Cu6InAuS4 (R-3)

This crystal was derived from Ag6InAuS4 (R-3; itself made from Na3AuS2 by substitution) by replacing Ag by Cu.

Structure relaxed by PBEsol in the program VASP. Relaxed separately: the machine-learned potential PET-OMAD-S.

Computing times, on virtual CPUs of a shared server
Method | k-points | One run
PBEsol (VASP) | 6×6×6 | 3.4 min on 4 CPUs
PET-OMAD-S | n/a | under 1 s on 1 CPU
One run is the wall time to compute the 12-atom cell from scratch, at fixed geometry with those k-points, plus any analysis of its bands, orbitals and charges, which differs between methods.

The density of states is a broadened average over interpolated bands, and can be 20% or more from the value at the Fermi level itself. The orbitals' densities at the program's own Fermi level add up to more than the PBEsol density of states. Two such values in three are over 10% too low, and some by half. The formation energy's elemental references include the S8 molecule.

Property | PBEsol | PET-OMAD-S
Formation energy (eV/atom) | 0.026 | 0.014
Volume per atom (Å³) | 16.08 | 15.53
Density of states within 0.4 eV of E_F (states/eV per atom) | 0.22 | n/a

It has no band gap in PBEsol, and the states at the Fermi level are mainly Cu d and S p.

At 0 K, PET-OMAD-S finds almost no stiffness against one strain. In PBEsol it is unstable against its elements.

The crystal is trigonal (R-3). Its primitive cell in extended XYZ format, in Å:
12
Lattice="2.8567 1.6493 6.8273 -2.8567 1.6493 6.8273 0 -3.2987 6.8273" pbc="T T T"
S 0 0 2.411
S 0 0 7.291
S 0 0 13.191
S 0 0 18.071
Cu -1.459 -0.02 15.111
Cu 0.747 -1.254 15.111
Cu 0.712 1.274 15.111
Cu 1.459 0.02 5.371
Cu -0.747 1.254 5.371
Cu -0.712 -1.274 5.371
In 0 0 10.241
Au 0 0 0